Crystal record: Ti2Cr3 (I4/mmm)

This crystal was modelled from V2Cr3 (I4/mmm) by replacing V by Ti.

Method
We optimised the atoms and lattice with plane-wave r2SCAN in VASP, keeping the symmetry. We then ran RPA@r2SCAN (VASP) on the result. For comparison we relaxed it with PBEsol (VASP) and the machine-learned potential SevenNet-0.

Computing times, on virtual CPUs of a shared Intel Xeon server
Method | k-points | One run
r2SCAN (VASP) | 14×14×14 | 4.9 min on 2 CPUs
PBEsol (VASP) | 14×14×14 | 2.4 min on 2 CPUs
MS-B86bl (VASP) | 14×14×14 | 14 min on 1 CPU
RPA@r2SCAN (VASP) | n/a | 1.7 h on 16 CPUs
SevenNet-0 | n/a | under 1 s on 1 CPU
One run is the wall time to compute the 5-atom cell from scratch, at fixed geometry with those k-points, plus any analysis of its bands, orbitals and charges, which differs between methods. The RPA's time for a cell covers about twenty starts of its program, on the primitive cell and several k-meshes, which count as one run.

The properties listed below are for a state with no moment on Cr. The RPA's numerical error is about 5 meV per atom in a crystal with a clear gap and 15 in one without, or at times three times that, so it doesn't resolve smaller differences. Its formation energies count from magnetic elements whose own energies can be 0.1 to 0.2 eV per atom off. The density of states is a broadened average over interpolated bands, and can be 20% or more from the value at the Fermi level itself.

Structure
The crystal is tetragonal (I4/mmm). Its primitive cell in POSCAR format:
Ti2Cr3
1.0
0 -2.9502 0
-2.9502 0 0
1.4751 -1.4751 -7.6258
Ti Cr
2 3
Direct
0.401 0.599 0.198
0.599 0.401 0.802
0 0 0
0.2111 0.7889 0.5777
0.7889 0.2111 0.4223

Properties
Property | Method and value
Formation energy (eV/atom) | r2SCAN gives 0.230, PBEsol gives 0.037, RPA@r2SCAN gives 0.062, SevenNet-0 gives −0.089
Volume per atom (Å³) | r2SCAN gives 13.27, PBEsol gives 12.91, SevenNet-0 gives 13.49
Density of states at E_F (states/eV per atom) | r2SCAN gives 1.39, PBEsol gives 1.47

It has no band gap in r2SCAN, and the states at the Fermi level are mainly Cr d and Ti d.

Stability
At 0 K, SevenNet-0 finds almost no stiffness against one strain. In r2SCAN it is unstable against its elements.